Relaxed structures: CrTe

Shear strain was applied to CrTe between [11-20] and [0001]. The strain is the decrease of the right angle between them, in hundredths of a radian. Only the atoms relaxed in the strained cells.

CrTe (P63/mmc), +0.75% shear strain between [11-20] and [0001], spin-polarized, relaxed in PBE (GPAW):
{"group": "C2/c", "cell": {"a": 4.117, "b": 7.13, "c": 6.262, "beta": 90.43}, "sites": [["Cr", "4a", 0, 0, 0], ["Te", "4e", 0, 0.3333, 0.25]]}

CrTe (P63/mmc), +1.5% shear strain between [11-20] and [0001], spin-polarized, relaxed in PBE (GPAW):
{"group": "C2/c", "cell": {"a": 4.117, "b": 7.13, "c": 6.262, "beta": 90.86}, "sites": [["Cr", "4a", 0, 0, 0], ["Te", "4e", 0, 0.3333, 0.25]]}

CrTe (P63/mmc), +2.25% shear strain between [11-20] and [0001], spin-polarized, relaxed in PBE (GPAW):
{"group": "C2/c", "cell": {"a": 4.117, "b": 7.13, "c": 6.263, "beta": 91.29}, "sites": [["Cr", "4a", 0, 0, 0], ["Te", "4e", 0, 0.3332, 0.25]]}
